Co3In2Bi2 (C2/m)

This crystal was modelled from Ni3In2Bi2 (C2/m; itself made from Ni3Sn4 by substitution) by replacing Ni by Co.

Structure relaxed by r2SCAN in the program VASP. Relaxed separately: PBEsol (VASP) and the machine-learned potential SevenNet-0.

Computing times, on virtual CPUs of a shared Intel Xeon server
Method | k-points | One run
r2SCAN (VASP) | 9×9×7 | 19 min on 16 CPUs
PBEsol (VASP) | 9×9×7 | 3.7 min on 8 CPUs
TPSS (VASP) | 9×9×7 | 21 min on 16 CPUs
SevenNet-0 | n/a | under 1 s on 1 CPU
One run is the wall time to compute the 7-atom cell from scratch, at fixed geometry with those k-points, plus any analysis of its bands, orbitals and charges, which differs between methods.

r2SCAN tends to overstate a metal's moments. The density of states is a broadened average over interpolated bands, and can be 20% or more from the value at the Fermi level itself. Bulk Co3In2Bi2 was computed with parallel spins. At its relaxed geometry under PBEsol, the lower of two antiparallel starts ends within 15 meV per magnetic atom, so the true order is left open. That test may not hold for r2SCAN, which finds much larger moments.

data_Co3In2Bi2
_symmetry_space_group_name_H-M 'C2/m'
_symmetry_Int_Tables_number 12
_cell_length_a 12.818
_cell_length_b 4.071
_cell_length_c 5.489
_cell_angle_alpha 90
_cell_angle_beta 106.21
_cell_angle_gamma 90
loop_
_atom_site_label
_atom_site_fract_x
_atom_site_fract_y
_atom_site_fract_z
Co1 0 0 0
Co2 0.2234 0 0.384
In1 0.8279 0 0.1593
Bi1 0.5661 0 0.3043

At 0 K, SevenNet-0 finds no imaginary vibration in a supercell of 56 atoms. In r2SCAN it is unstable against its elements.

Property | r2SCAN | PBEsol | SevenNet-0
Formation energy (eV/atom) | 0.191 | 0.128 | 0.072
Spin moment per atom (μB) | 0.52 | 0.16 | n/a
Volume per atom (Å³) | 19.64 | 18.40 | 19.23
Bulk modulus (GPa) | n/a | n/a | 95
Density of states at E_F (states/eV per atom) | 0.44 | 1.01 | n/a

It has no band gap in r2SCAN, and the states at the Fermi level are mainly Co d. Local-orbital PBEsol in the program CP2K has no result, as it didn't converge within the allowed steps.